Relaxed structures: SnSi3Ge4

A uniaxial stress strained SnSi3Ge4 along [001]. Positive strain is tensile. The atoms and the rest of the lattice relaxed, so that the only stress is the imposed one.

SnSi3Ge4 (P-4m2), relaxed in PBE:
{"group": "P-4m2", "cell": {"a": 4.061, "c": 11.511}, "sites": [["Ge", "2g", 0, 0.5, 0.3562], ["Ge", "2g", 0, 0.5, 0.8807], ["Si", "1b", 0.5, 0.5, 0], ["Si", "2e", 0, 0, 0.2387], ["Sn", "1c", 0.5, 0.5, 0.5]]}

SnSi3Ge4 (P-4m2), -1.6% uniaxial strain along [001], relaxed in PBE:
{"group": "P-4m2", "cell": {"a": 4.079, "c": 11.327}, "sites": [["Ge", "2g", 0, 0.5, 0.3561], ["Ge", "2g", 0, 0.5, 0.8807], ["Si", "1b", 0.5, 0.5, 0], ["Si", "2e", 0, 0, 0.2385], ["Sn", "1c", 0.5, 0.5, 0.5]]}

SnSi3Ge4 (P-4m2), -0.8% uniaxial strain along [001], relaxed in PBE:
{"group": "P-4m2", "cell": {"a": 4.07, "c": 11.419}, "sites": [["Ge", "2g", 0, 0.5, 0.3562], ["Ge", "2g", 0, 0.5, 0.8807], ["Si", "1b", 0.5, 0.5, 0], ["Si", "2e", 0, 0, 0.2386], ["Sn", "1c", 0.5, 0.5, 0.5]]}

SnSi3Ge4 (P-4m2), +0.8% uniaxial strain along [001], relaxed in PBE:
{"group": "P-4m2", "cell": {"a": 4.052, "c": 11.603}, "sites": [["Ge", "2g", 0, 0.5, 0.3563], ["Ge", "2g", 0, 0.5, 0.8807], ["Si", "1b", 0.5, 0.5, 0], ["Si", "2e", 0, 0, 0.2387], ["Sn", "1c", 0.5, 0.5, 0.5]]}

SnSi3Ge4 (P-4m2), +1.6% uniaxial strain along [001], relaxed in PBE:
{"group": "P-4m2", "cell": {"a": 4.044, "c": 11.695}, "sites": [["Ge", "2g", 0, 0.5, 0.3564], ["Ge", "2g", 0, 0.5, 0.8807], ["Si", "1b", 0.5, 0.5, 0], ["Si", "2e", 0, 0, 0.2388], ["Sn", "1c", 0.5, 0.5, 0.5]]}

SnSi3Ge4 (P-4m2), +1.6% uniaxial strain along [001], other dimensions held, relaxed in PBE:
{"group": "P-4m2", "cell": {"a": 4.061, "c": 11.695}, "sites": [["Ge", "2g", 0, 0.5, 0.3564], ["Ge", "2g", 0, 0.5, 0.8807], ["Si", "1b", 0.5, 0.5, 0], ["Si", "2e", 0, 0, 0.2388], ["Sn", "1c", 0.5, 0.5, 0.5]]}
